Orthorhombic CoNi2Ru from first principles

This crystal was modelled from CoNi2Cu (Cmmm; itself made from Cu by substitution) by replacing Cu by Ru.

VASP relaxed the cell in PBE, with PBE PAW potentials (Co, Ni, Ru_pv), a 500 eV cutoff, Gaussian smearing of 0.1 eV. A copy was also relaxed with the machine-learned potential MACE-MPA-0.

Computing times, on virtual CPUs of a shared server
Method | k-points | One run
PBE (VASP) | 9×9×14 | 3.1 min on 2 CPUs
MACE-MPA-0 | n/a | under 1 s on 1 CPU
One run is the wall time to compute the 4-atom cell from scratch, at fixed geometry with those k-points, plus any analysis of its bands, orbitals and charges, which differs between methods.

The plasma energy is the unscreened one, from the bands' slopes on the Fermi surface, which was sampled on a fine grid of its own, and not on the k-mesh. It is not the plasmon's energy, which is shifted by transitions between bands. Among metals that have been measured, Drude fits to optical data mostly come within 10% of such values for simple and noble metals. They are up to about 40% lower for transition metals and their compounds, and lower still for strongly correlated ones. The mean over directions is a root mean square. Bulk CoNi2Ru was computed with parallel spins. At its relaxed geometry under PBE, the lower of two antiparallel starts ends within 15 meV per magnetic atom, so the true order is left open.

data_CoNi2Ru
_symmetry_space_group_name_H-M 'Cmmm'
_symmetry_Int_Tables_number 65
_cell_length_a 5.071
_cell_length_b 7.424
_cell_length_c 2.506
_cell_angle_alpha 90
_cell_angle_beta 90
_cell_angle_gamma 90
loop_
_atom_site_label
_atom_site_fract_x
_atom_site_fract_y
_atom_site_fract_z
Co1 0 0.5 0.5
Ni1 0.25 0.25 0
Ru1 0 0 0.5

At 0 K, MACE-MPA-0 finds no imaginary vibration in a supercell of 64 atoms. In PBE it is unstable against its elements.

Property | PBE | MACE-MPA-0
Formation energy (eV/atom) | 0.119 | 0.139
Spin moment per atom (μB) | 0.81 | n/a
Volume per atom (Å³) | 11.79 | 11.86
Drude plasma energy (mean over directions), in eV | 5.77 | n/a

It has no band gap in PBE, and the states at the Fermi level are mainly Ni d, Co d and Ru d.